Relaxed structures: TiGeO4

In TiGeO4, one Ge atom in 4 was replaced by Pd or In. All runs used one cell of 24 atoms, in which the atoms and the lattice relaxed.

Pd substituting for Ge in TiGeO4 (Cmmm), 1 in 4, relaxed in r2SCAN (VASP):
{"group": "Immm", "cell": {"a": 6.405, "b": 6.438, "c": 11.742}, "sites": [["Ge", "2c", 0, 0, 0.5], ["Ge", "4i", 0, 0, 0.2535], ["O", "4e", 0.1931, 0.5, 0.5], ["O", "4f", 0.1991, 0.5, 0], ["O", "8l", 0, 0.1897, 0.3761], ["O", "8l", 0, 0.1929, 0.1326], ["O", "8m", 0.1993, 0.5, 0.2496], ["Pd", "2a", 0, 0, 0], ["Ti", "4j", 0, 0.5, 0.1249], ["Ti", "4j", 0, 0.5, 0.3733]]}

Pd substituting for Ge in TiGeO4 (Cmmm), 1 in 4, relaxed in PBEsol (VASP):
{"group": "Immm", "cell": {"a": 6.408, "b": 6.435, "c": 11.705}, "sites": [["Ge", "2c", 0, 0, 0.5], ["Ge", "4i", 0, 0, 0.2532], ["O", "4e", 0.1939, 0.5, 0.5], ["O", "4f", 0.1983, 0.5, 0], ["O", "8l", 0, 0.1906, 0.376], ["O", "8l", 0, 0.1931, 0.1317], ["O", "8m", 0.1983, 0.5, 0.2497], ["Pd", "2a", 0, 0, 0], ["Ti", "4j", 0, 0.5, 0.1248], ["Ti", "4j", 0, 0.5, 0.3734]]}

In substituting for Ge in TiGeO4 (Cmmm), 1 in 4, relaxed in r2SCAN (VASP):
{"group": "Immm", "cell": {"a": 6.46, "b": 6.505, "c": 11.864}, "sites": [["Ge", "2a", 0, 0, 0], ["Ge", "4i", 0, 0, 0.2444], ["In", "2c", 0, 0, 0.5], ["O", "4g", 0, 0.303, 0], ["O", "4h", 0, 0.3161, 0.5], ["O", "8l", 0, 0.2984, 0.2516], ["O", "8m", 0.1888, 0, 0.1218], ["O", "8m", 0.2018, 0, 0.3567], ["Ti", "4j", 0, 0.5, 0.1275], ["Ti", "4j", 0, 0.5, 0.3759]]}

In substituting for Ge in TiGeO4 (Cmmm), 1 in 4, relaxed in PBEsol (VASP):
{"group": "Immm", "cell": {"a": 6.461, "b": 6.512, "c": 11.83}, "sites": [["Ge", "2a", 0, 0, 0], ["Ge", "4i", 0, 0, 0.2446], ["In", "2c", 0, 0, 0.5], ["O", "4g", 0, 0.304, 0], ["O", "4h", 0, 0.3164, 0.5], ["O", "8l", 0, 0.2995, 0.2518], ["O", "8m", 0.1896, 0, 0.1218], ["O", "8m", 0.2024, 0, 0.3569], ["Ti", "4j", 0, 0.5, 0.1272], ["Ti", "4j", 0, 0.5, 0.3758]]}
